Relaxed structures: TaWGeSi3

Films of TaWGeSi3 with (010) faces were cut to different thicknesses. Each has the bulk's composition, and bare surfaces. Indices refer to the conventional cell of the ordered crystal (Amm2). The in-plane lattice was held at the bulk's, and all atoms relaxed.

The (010) surface of TaWGeSi3 (Amm2), 4.6 Å film, relaxed in PBEsol (GPAW):
12
Lattice="4.6106 0 0 0 8.0617 0 0 0 15.3052" pbc="T T F"
Ge 2.305 5.387 6.219
Si 0 1.509 6.372
Si 0 6.57 6.396
Si 2.305 2.647 6.485
Ta 2.305 0.031 6.68
W 0 4.01 6.911
W 0 8.04 8.394
Ta 2.305 4.062 8.625
Si 2.305 6.678 8.82
Si 0 2.539 8.909
Si 0 5.54 8.933
Ge 2.305 1.357 9.087

The (010) surface of TaWGeSi3 (Amm2), 6.9 Å film, relaxed in PBEsol (GPAW):
18
Lattice="4.6106 0 0 0 8.0617 0 0 0 17.6104" pbc="T T F"
Ge 2.305 5.273 6.196
Ta 2.305 0.003 6.534
Si 2.305 2.725 6.459
Si 0 1.347 6.56
Si 0 6.734 6.568
W 0 4.005 6.714
W 0 0.004 8.805
Ge 2.305 1.349 8.805
Si 0 2.712 8.805
Ta 2.305 4.083 8.805
Si 0 5.386 8.805
Si 2.305 6.753 8.805
W 0 4.005 10.897
Si 0 6.734 11.043
Ta 2.305 0.003 11.076
Si 0 1.347 11.05
Si 2.305 2.725 11.152
Ge 2.305 5.273 11.415

The (010) surface of TaWGeSi3 (Amm2), 9.2 Å film, relaxed in PBEsol (GPAW):
24
Lattice="4.6106 0 0 0 8.0617 0 0 0 19.9156" pbc="T T F"
Ge 2.305 5.282 6.228
Si 2.305 2.709 6.426
Ta 2.305 0.012 6.473
Si 0 6.754 6.55
Si 0 1.352 6.584
W 0 3.987 6.718
Si 2.305 6.742 8.727
Ge 2.305 1.346 8.775
Si 0 2.696 8.837
Ta 2.305 4.051 8.761
Si 0 5.39 8.797
W 0 8.05 8.856
Si 0 1.359 11.119
W 0 4.019 11.059
Ge 2.305 5.377 11.141
Si 0 6.727 11.079
Ta 2.305 0.02 11.154
Si 2.305 2.711 11.188
W 0 8.018 13.197
Si 0 5.383 13.332
Si 0 2.723 13.366
Ta 2.305 4.043 13.443
Si 2.305 6.739 13.489
Ge 2.305 1.251 13.688
